Relaxed structures: InGaSSe

In a sheet of InGaSSe, one In atom in 9 was replaced by Mg, Cd or Pb. All runs used one cell of 36 atoms, in which the atoms and the in-plane lattice relaxed.

A sheet of InGaSSe, relaxed in PBE (VASP):
36
Lattice="11.5964 0 0 -5.7982 10.0428 0 0 0 18.0069" pbc="T T F"
Se 0 0 6.487
Se 3.865 0 6.487
Se 7.731 0 6.487
Se -1.933 3.348 6.487
Se 1.933 3.348 6.487
Se 5.798 3.348 6.487
Se -3.865 6.695 6.487
Se 0 6.695 6.487
Se 3.865 6.695 6.487
Ga 1.933 1.116 7.648
Ga 5.798 1.116 7.648
Ga 9.664 1.116 7.648
Ga 0 4.463 7.648
Ga 3.865 4.463 7.648
Ga 7.731 4.463 7.648
Ga -1.933 7.811 7.648
Ga 1.933 7.811 7.648
Ga 5.798 7.811 7.648
In 1.933 1.116 10.301
In 5.798 1.116 10.301
In 9.664 1.116 10.301
In 0 4.463 10.301
In 3.865 4.463 10.301
In 7.731 4.463 10.301
In -1.933 7.811 10.301
In 1.933 7.811 10.301
In 5.798 7.811 10.301
S 0 0 11.505
S 3.865 0 11.505
S 7.731 0 11.505
S -1.933 3.348 11.505
S 1.933 3.348 11.505
S 5.798 3.348 11.505
S -3.865 6.695 11.505
S 0 6.695 11.505
S 3.865 6.695 11.505

Mg substituting for In in a sheet of InGaSSe, 1 in 9, spin-polarized, relaxed in PBE (VASP):
36
Lattice="11.6398 0 0 -5.8199 10.0803 0 0 0 18.0069" pbc="T T F"
Se 1.94 3.375 6.54
Se 5.823 3.362 6.462
Se 9.696 3.362 6.462
Se 0.004 6.723 6.461
Se 3.875 6.723 6.461
Se 7.76 6.716 6.462
Se -1.928 10.073 6.54
Se 1.94 10.075 6.461
Se 5.807 10.073 6.54
Ga 1.94 1.12 7.641
Ga 5.856 1.137 7.645
Ga 9.664 1.137 7.645
Ga -0.033 4.503 7.645
Ga 3.913 4.503 7.645
Ga 7.76 4.48 7.621
Ga -1.937 7.8 7.645
Ga 1.94 7.84 7.638
Ga 5.817 7.8 7.645
In 5.831 1.126 10.292
In 9.688 1.126 10.292
In -0.011 4.487 10.292
In 3.891 4.487 10.292
In 7.76 4.48 10.279
In -1.939 7.827 10.292
In 1.94 7.84 10.297
In 5.819 7.827 10.292
Mg 1.94 1.12 10.722
S 1.94 3.41 11.444
S -1.897 10.055 11.444
S 5.776 10.055 11.444
S 5.827 3.364 11.486
S 9.692 3.364 11.486
S 0.001 6.721 11.489
S 3.879 6.721 11.489
S 7.76 6.712 11.486
S 1.94 10.079 11.489

Cd substituting for In in a sheet of InGaSSe, 1 in 9, spin-polarized, relaxed in PBE (VASP):
36
Lattice="11.6617 0 0 -5.8308 10.0993 0 0 0 18.0069" pbc="T T F"
Se 5.833 3.368 6.478
Se 9.716 3.368 6.478
Se 0.008 6.737 6.466
Se 3.879 6.737 6.466
Se 7.774 6.73 6.478
Se 1.944 10.09 6.466
Se 1.944 3.381 6.563
Se -1.931 10.092 6.563
Se 5.818 10.092 6.563
Ga 7.774 4.489 7.631
Ga 1.944 7.855 7.646
Ga 1.944 1.122 7.683
Ga 5.869 1.134 7.65
Ga 9.68 1.134 7.65
Ga -0.03 4.516 7.65
Ga 3.917 4.516 7.65
Ga -1.935 7.816 7.65
Ga 5.822 7.816 7.65
In 5.852 1.119 10.301
In 9.697 1.119 10.301
In -0.008 4.508 10.301
In 3.895 4.508 10.301
In 7.774 4.489 10.284
In -1.93 7.838 10.301
In 5.818 7.838 10.301
In 1.944 7.855 10.309
Cd 1.944 1.122 10.414
S 1.944 3.435 11.442
S -1.884 10.065 11.442
S 5.771 10.065 11.442
S 5.836 3.369 11.477
S 9.713 3.369 11.477
S 0.006 6.736 11.504
S 3.882 6.736 11.504
S 7.774 6.727 11.477
S 1.944 10.093 11.504

Pb substituting for In in a sheet of InGaSSe, 1 in 9, spin-polarized, relaxed in PBE (VASP):
36
Lattice="11.6709 0 0 -5.8355 10.1073 0 0 0 18.0069" pbc="T T F"
Se 1.945 3.469 6.419
Se -1.859 10.057 6.419
Se 5.749 10.057 6.419
Se 7.781 0 6.507
Se -1.942 3.368 6.508
Se 5.833 3.368 6.508
Se -3.89 6.741 6.508
Se 0 6.738 6.507
Se 3.89 6.738 6.507
Ga 1.945 1.123 7.394
Ga 5.837 1.117 7.648
Ga 9.724 1.117 7.648
Ga 0.005 4.497 7.648
Ga 3.886 4.497 7.648
Ga -1.939 7.863 7.648
Ga 5.829 7.863 7.648
Ga 7.781 4.492 7.653
Ga 1.945 7.861 7.657
In 5.841 1.109 10.309
In 9.72 1.109 10.309
In 0.009 4.504 10.309
In 3.881 4.504 10.309
In 7.781 4.492 10.304
In -1.93 7.864 10.309
In 1.945 7.861 10.312
In 5.821 7.864 10.309
Pb 1.945 1.123 10.353
S 7.781 0 11.498
S -1.94 3.366 11.482
S 5.831 3.366 11.482
S -3.89 6.744 11.482
S 0 6.738 11.498
S 3.89 6.738 11.498
S 1.945 3.5 11.603
S -1.831 10.042 11.603
S 5.722 10.042 11.603
